Relaxed structures: NiGe

Films of NiGe with (010) faces were cut to different thicknesses. Each has the bulk's composition, and bare surfaces. The in-plane lattice was held at the bulk's, and all atoms relaxed.

The (010) surface of NiGe (Pnma), 3.4 Å film, relaxed in PBEsol (VASP):
8
Lattice="5.7462 0 0 0 5.3262 0 0 0 14.7145" pbc="T T F"
Ge 0 1.332 6.06
Ge 2.873 3.995 6.06
Ni 1.437 0 7.357
Ni 4.31 0 7.357
Ni 1.437 2.663 7.357
Ni 4.31 2.663 7.357
Ge 2.873 1.332 8.655
Ge 0 3.995 8.655

The (010) surface of NiGe (Pnma), 5.1 Å film, relaxed in PBEsol (VASP):
12
Lattice="5.7462 0 0 0 5.3262 0 0 0 16.429" pbc="T T F"
Ge 5.341 1.68 6.558
Ge 3.278 4.343 6.558
Ni 1.767 2.597 6.662
Ni 1.106 5.26 6.662
Ni 4.644 0.047 8.215
Ge 2.424 1.01 8.215
Ni 3.975 2.71 8.215
Ge 0.449 3.673 8.215
Ni 1.767 2.597 9.767
Ni 1.106 5.26 9.767
Ge 5.341 1.68 9.871
Ge 3.278 4.343 9.871
